Relaxed structures: TiAl

In TiAl, one Ti atom in 16 was replaced by In, Sn or Sb. All runs used one cell of 32 atoms, in which the atoms and the lattice relaxed.

In substituting for Ti in TiAl (P4/mmm), 1 in 16, relaxed in r2SCAN:
{"group": "I4/mmm", "cell": {"a": 11.295, "c": 8.152}, "sites": [["Al", "16k", 0.1246, 0.3754, 0.25], ["Al", "16m", 0.1278, 0.1278, 0.2562], ["In", "2a", 0, 0, 0], ["Ti", "2b", 0, 0, 0.5], ["Ti", "4c", 0, 0.5, 0], ["Ti", "8h", 0.2483, 0.2483, 0], ["Ti", "8i", 0, 0.2477, 0], ["Ti", "8j", 0, 0.2481, 0.5]]}

In substituting for Ti in TiAl (P4/mmm), 1 in 16, relaxed in PBEsol:
{"group": "I4/mmm", "cell": {"a": 11.228, "c": 8.112}, "sites": [["Al", "16k", 0.1246, 0.3754, 0.25], ["Al", "16m", 0.1277, 0.1277, 0.2562], ["In", "2a", 0, 0, 0], ["Ti", "2b", 0, 0, 0.5], ["Ti", "4c", 0, 0.5, 0], ["Ti", "8h", 0.2483, 0.2483, 0], ["Ti", "8i", 0, 0.2477, 0], ["Ti", "8j", 0, 0.2481, 0.5]]}

Sn substituting for Ti in TiAl (P4/mmm), 1 in 16, relaxed in r2SCAN:
{"group": "I4/mmm", "cell": {"a": 11.286, "c": 8.17}, "sites": [["Al", "16k", 0.1245, 0.3755, 0.25], ["Al", "16m", 0.1281, 0.1281, 0.2575], ["Sn", "2a", 0, 0, 0], ["Ti", "2b", 0, 0, 0.5], ["Ti", "4c", 0, 0.5, 0], ["Ti", "8h", 0.2486, 0.2486, 0], ["Ti", "8i", 0, 0.2447, 0], ["Ti", "8j", 0, 0.2483, 0.5]]}

Sn substituting for Ti in TiAl (P4/mmm), 1 in 16, relaxed in PBEsol:
{"group": "I4/mmm", "cell": {"a": 11.22, "c": 8.13}, "sites": [["Al", "16k", 0.1245, 0.3755, 0.25], ["Al", "16m", 0.128, 0.128, 0.2575], ["Sn", "2a", 0, 0, 0], ["Ti", "2b", 0, 0, 0.5], ["Ti", "4c", 0, 0.5, 0], ["Ti", "8h", 0.2487, 0.2487, 0], ["Ti", "8i", 0, 0.2448, 0], ["Ti", "8j", 0, 0.2484, 0.5]]}

Sb substituting for Ti in TiAl (P4/mmm), 1 in 16, relaxed in r2SCAN:
{"group": "I4/mmm", "cell": {"a": 11.27, "c": 8.198}, "sites": [["Al", "16k", 0.1244, 0.3756, 0.25], ["Al", "16m", 0.1285, 0.1285, 0.2591], ["Sb", "2a", 0, 0, 0], ["Ti", "2b", 0, 0, 0.5], ["Ti", "4c", 0, 0.5, 0], ["Ti", "8h", 0.2487, 0.2487, 0], ["Ti", "8i", 0, 0.2417, 0], ["Ti", "8j", 0, 0.2486, 0.5]]}

Sb substituting for Ti in TiAl (P4/mmm), 1 in 16, relaxed in PBEsol:
{"group": "I4/mmm", "cell": {"a": 11.202, "c": 8.157}, "sites": [["Al", "16k", 0.1244, 0.3756, 0.25], ["Al", "16m", 0.1283, 0.1283, 0.2591], ["Sb", "2a", 0, 0, 0], ["Ti", "2b", 0, 0, 0.5], ["Ti", "4c", 0, 0.5, 0], ["Ti", "8h", 0.2487, 0.2487, 0], ["Ti", "8i", 0, 0.2419, 0], ["Ti", "8j", 0, 0.2487, 0.5]]}
